Relaxed structures: Ru3Co2Ni

Films of Ru3Co2Ni with (11-20) faces were cut to different thicknesses. Each has the bulk's composition, and bare surfaces. The in-plane lattice was held at the bulk's, and all atoms relaxed.

Ru3Co2Ni (P3m1), spin-polarized, relaxed in r2SCAN:
{"group": "P3m1", "cell": {"a": 2.64, "c": 12.268}, "sites": [["Co", "1a", 0, 0, 0.2619], ["Co", "1c", "2/3", "1/3", 0.4149], ["Ni", "1a", 0, 0, 0.5736], ["Ru", "1a", 0, 0, 0.9163], ["Ru", "1c", "2/3", "1/3", 0.0893], ["Ru", "1c", "2/3", "1/3", 0.744]]}

The (11-20) surface of Ru3Co2Ni (P3m1), 3.9 Å film, spin-polarized, relaxed in PBEsol:
18
Lattice="12.1604 0 0 0 4.5467 0 0 0 15.6251" pbc="T T F"
Ru 1.018 2.303 6.573
Ru 3.115 3.683 6.601
Ru 11.076 3.674 6.593
Ni 5.158 2.381 6.679
Co 9.016 2.412 6.676
Co 7.094 3.71 6.695
Ru 1.012 0.052 7.813
Co 8.99 0.114 7.813
Ni 5.196 0.16 7.813
Ru 3.104 1.404 7.813
Ru 11.056 1.39 7.813
Co 7.133 1.475 7.813
Ni 5.158 2.381 8.946
Co 9.016 2.412 8.949
Co 7.094 3.71 8.93
Ru 3.115 3.683 9.024
Ru 11.076 3.674 9.032
Ru 1.018 2.303 9.052

The (11-20) surface of Ru3Co2Ni (P3m1), 3.9 Å film, spin-polarized, relaxed in r2SCAN:
18
Lattice="12.2692 0 0 0 4.5728 0 0 0 15.6251" pbc="T T F"
Ru 0.99 2.303 6.561
Ru 3.148 3.706 6.604
Ru 11.194 3.7 6.576
Ni 5.205 2.358 6.68
Co 9.112 2.43 6.652
Co 7.155 3.745 6.667
Ru 1.033 0.055 7.813
Co 9.054 0.078 7.813
Ni 5.262 0.175 7.813
Ru 3.109 1.436 7.813
Ru 11.14 1.397 7.813
Co 7.218 1.531 7.813
Ni 5.205 2.358 8.945
Co 9.112 2.43 8.974
Ru 3.148 3.706 9.021
Co 7.155 3.745 8.958
Ru 11.194 3.7 9.049
Ru 0.99 2.303 9.064

The (11-20) surface of Ru3Co2Ni (P3m1), 5.3 Å film, spin-polarized, relaxed in PBEsol:
24
Lattice="12.1604 0 0 0 4.5467 0 0 0 16.9376" pbc="T T F"
Ru 1.02 2.252 6.53
Ru 3.09 3.727 6.552
Ru 11.079 3.718 6.552
Ni 5.135 2.388 6.77
Co 9.034 2.404 6.796
Co 7.11 3.677 6.818
Ru 1.019 0.003 7.788
Ni 5.158 0.093 7.787
Co 9.026 0.089 7.788
Ru 3.088 1.465 7.81
Co 7.106 1.462 7.796
Ru 11.098 1.455 7.808
Ru 1.019 2.277 9.149
Co 9.026 2.363 9.15
Ru 3.088 3.738 9.127
Co 7.106 3.735 9.142
Ru 11.098 3.728 9.13
Ni 5.158 2.367 9.15
Co 9.034 0.131 10.142
Co 7.11 1.403 10.119
Ni 5.135 0.115 10.168
Ru 11.079 1.445 10.386
Ru 3.09 1.454 10.386
Ru 1.02 4.525 10.408

The (11-20) surface of Ru3Co2Ni (P3m1), 5.3 Å film, spin-polarized, relaxed in r2SCAN (doubtful):
24
Lattice="12.2692 0 0 0 4.5728 0 0 0 16.9376" pbc="T T F"
Ru 1.032 2.232 6.505
Ru 3.138 3.737 6.545
Ru 11.175 3.758 6.529
Ni 5.203 2.408 6.768
Co 9.087 2.386 6.771
Co 7.157 3.752 6.782
Co 9.13 0.046 7.771
Ni 5.192 0.101 7.773
Ru 3.115 1.483 7.784
Co 7.155 1.493 7.796
Ru 11.207 1.484 7.772
Ru 1.025 4.558 7.783
Co 7.155 3.779 9.141
Ru 1.025 2.271 9.155
Co 9.13 2.332 9.166
Ni 5.192 2.387 9.165
Ru 3.115 3.769 9.154
Ru 11.207 3.77 9.166
Ni 5.203 0.122 10.17
Co 9.087 0.1 10.166
Co 7.157 1.465 10.155
Ru 3.138 1.451 10.393
Ru 11.175 1.471 10.409
Ru 1.032 4.519 10.432

The (11-20) surface of Ru3Co2Ni (P3m1), 6.6 Å film, spin-polarized, relaxed in PBEsol:
30
Lattice="12.1604 0 0 0 4.5467 0 0 0 18.2501" pbc="T T F"
Ru 1.02 2.237 6.501
Ru 11.055 3.729 6.547
Ru 3.115 3.732 6.559
Ni 5.177 2.367 6.785
Co 8.99 2.377 6.77
Co 7.11 3.737 6.804
Ru 3.088 1.458 7.769
Ru 11.083 1.456 7.77
Ru 1.011 4.54 7.756
Ni 5.16 0.096 7.866
Co 9.024 0.072 7.867
Co 7.121 1.471 7.884
Ru 1.015 2.242 9.125
Ni 5.153 2.314 9.125
Co 9.035 2.312 9.125
Ru 3.079 3.777 9.125
Co 7.117 3.788 9.125
Ru 11.095 3.771 9.125
Ni 5.16 0.096 10.384
Co 9.024 0.072 10.383
Co 7.121 1.471 10.366
Ru 3.088 1.458 10.481
Ru 11.083 1.456 10.48
Ru 1.011 4.54 10.494
Co 7.11 3.737 11.446
Ni 5.177 2.367 11.465
Co 8.99 2.377 11.48
Ru 1.02 2.237 11.749
Ru 3.115 3.732 11.691
Ru 11.055 3.729 11.703

The (11-20) surface of Ru3Co2Ni (P3m1), 6.6 Å film, spin-polarized, relaxed in r2SCAN (doubtful):
30
Lattice="12.2692 0 0 0 4.5728 0 0 0 18.2501" pbc="T T F"
Ru 1.041 2.264 6.486
Ru 3.159 3.78 6.536
Ru 11.158 3.778 6.529
Co 9.083 2.364 6.748
Ni 5.212 2.33 6.771
Co 7.137 3.755 6.791
Ru 1.028 0.007 7.748
Co 9.095 0.011 7.834
Ru 3.109 1.491 7.781
Ru 11.193 1.498 7.765
Ni 5.205 0.081 7.869
Co 7.184 1.498 7.867
Ru 1.022 2.269 9.125
Ni 5.204 2.32 9.125
Co 9.103 2.307 9.125
Ru 3.105 3.811 9.125
Co 7.182 3.793 9.125
Ru 11.213 3.807 9.125
Co 9.095 0.011 10.416
Ni 5.205 0.081 10.381
Co 7.184 1.498 10.383
Ru 1.028 0.007 10.502
Ru 3.109 1.491 10.469
Ru 11.193 1.498 10.485
Ni 5.212 2.33 11.48
Co 9.083 2.364 11.502
Co 7.137 3.755 11.46
Ru 3.159 3.78 11.714
Ru 11.158 3.778 11.721
Ru 1.041 2.264 11.764

The (11-20) surface of Ru3Co2Ni (P3m1), 7.9 Å film, spin-polarized, relaxed in PBEsol:
36
Lattice="12.1604 0 0 0 4.5467 0 0 0 19.5627" pbc="T T F"
Ru 1.014 2.226 6.476
Ru 3.113 3.743 6.536
Ru 11.05 3.745 6.524
Ni 5.175 2.392 6.838
Co 8.991 2.373 6.815
Co 7.112 3.745 6.851
Ru 1.011 4.537 7.744
Ru 3.081 1.471 7.763
Ru 11.088 1.466 7.773
Ni 5.161 0.108 7.893
Co 9.024 0.051 7.886
Co 7.121 1.488 7.917
Ru 1.016 2.235 9.085
Ru 3.084 3.763 9.102
Ru 11.091 3.761 9.103
Ni 5.158 2.294 9.189
Co 9.032 2.295 9.179
Co 7.121 3.774 9.179
Ni 5.158 0.021 10.374
Co 9.032 0.022 10.383
Co 7.121 1.501 10.383
Ru 3.084 1.489 10.46
Ru 11.091 1.488 10.46
Ru 1.016 4.509 10.477
Co 7.121 3.761 11.646
Co 9.024 2.325 11.676
Ni 5.161 2.381 11.67
Ru 1.011 2.264 11.819
Ru 3.081 3.745 11.8
Ru 11.088 3.739 11.789
Ni 5.175 0.118 12.725
Co 8.991 0.1 12.748
Co 7.112 1.471 12.712
Ru 3.113 1.469 13.026
Ru 11.05 1.472 13.039
Ru 1.014 4.499 13.087

The (11-20) surface of Ru3Co2Ni (P3m1), 7.9 Å film, spin-polarized, relaxed in r2SCAN (doubtful):
36
Lattice="12.2692 0 0 0 4.5728 0 0 0 19.5627" pbc="T T F"
Ru 1.034 2.268 6.479
Ru 3.171 3.785 6.528
Ru 11.145 3.792 6.512
Ni 5.224 2.357 6.833
Co 9.077 2.375 6.803
Co 7.131 3.765 6.838
Ru 1.027 0.005 7.72
Co 9.089 0.017 7.849
Ru 3.109 1.497 7.77
Ru 11.192 1.495 7.769
Ni 5.207 0.106 7.906
Co 7.185 1.492 7.902
Ru 1.023 2.258 9.087
Ru 3.106 3.792 9.089
Ru 11.21 3.791 9.084
Ni 5.2 2.284 9.185
Co 9.105 2.292 9.19
Co 7.19 3.783 9.188
Co 9.105 0.006 10.372
Co 7.19 1.497 10.374
Ni 5.2 4.57 10.378
Ru 3.106 1.506 10.473
Ru 11.21 1.505 10.479
Ru 1.023 4.544 10.475
Co 9.089 2.304 11.714
Ni 5.207 2.393 11.657
Co 7.185 3.778 11.661
Ru 1.027 2.291 11.843
Ru 3.109 3.783 11.793
Ru 11.192 3.781 11.793
Ni 5.224 0.071 12.73
Co 7.131 1.478 12.725
Co 9.077 0.088 12.76
Ru 3.171 1.499 13.035
Ru 11.145 1.506 13.051
Ru 1.034 4.555 13.083
